Crystal record: AuBrCl (P21/m)

This crystal was built from AgBrCl (P21/m) by replacing Ag by Au.

rVV10: plane-wave DFT (our DFT code), gave the structure
HSE06+D3(BJ): hybrid DFT (our DFT code), relaxed for itself
r2SCAN+D3(BJ): meta-GGA DFT (our DFT code), relaxed for itself

Computing times, on virtual CPUs of a shared AMD EPYC server
Method | k-points | One run
rVV10 (our DFT code) | 6×10×6 | 64 s on 1 CPU
r2SCAN+D3(BJ) (our DFT code) | 6×10×6 | 42 s on 1 CPU
HSE03 (our DFT code) | 3×5×3 | 45 s on 1 CPU
HSE06+D3(BJ) (our DFT code) | 5×8×5 | 66 s on 4 CPUs
One run is the wall time to compute the 6-atom cell from scratch, at fixed geometry with those k-points, plus any analysis of its bands, orbitals and charges, which differs between methods.

The formation energy's elemental references include the Br2 molecule. HSE06+D3(BJ) (our DFT code): In tests on layered crystals, this functional made a layer's own lattice about 1% too small, and put the layers about 3% too close. HSE06+D3(BJ) tends to make a metal's bands too wide and its moments too large, so a GGA is often nearer to measurement. The density of states is a broadened average over interpolated bands, and can be 20% or more from the value at the Fermi level itself. The geometry comes from the rVV10 functional, which tends to make lattice constants too large, by up to about 3%.

The crystal is monoclinic (P21/m). Its primitive cell in JSON:
{"lattice_angstrom": [[0.0, 6.6884, -0.0355], [3.7456, 0.0, 0.0], [0.0, -2.8466, -6.5502]], "species": ["Cl", "Cl", "Br", "Br", "Au", "Au"], "fractional": [[0.011, 0.75, 0.7351], [0.989, 0.25, 0.2649], [0.5062, 0.75, 0.7679], [0.4938, 0.25, 0.2321], [0.2319, 0.75, 0.2513], [0.7681, 0.25, 0.7487]]}

Property | rVV10 | HSE06+D3(BJ) | r2SCAN+D3(BJ)
Formation energy (eV/atom) | −0.346 | −0.157 | −0.309
Volume per atom (Å³) | 27.41 | 26.23 | 26.99
Bulk modulus (GPa) | 22 | n/a | 19
Density of states at E_F (states/eV per atom) | 0.74 | 0.60 | 0.76
Shear modulus (GPa) | 5 | n/a | 5

It has no band gap in rVV10, and the states at the Fermi level are mainly Br p, Au d and Cl p. It has none in HSE06+D3(BJ) either. Local-orbital LDA in the program SIESTA has no result, as its relaxation didn't settle in 14 steps.

At 0 K, rVV10 finds no imaginary vibration at the zone centre, though HSE06+D3(BJ) finds almost no stiffness against one strain.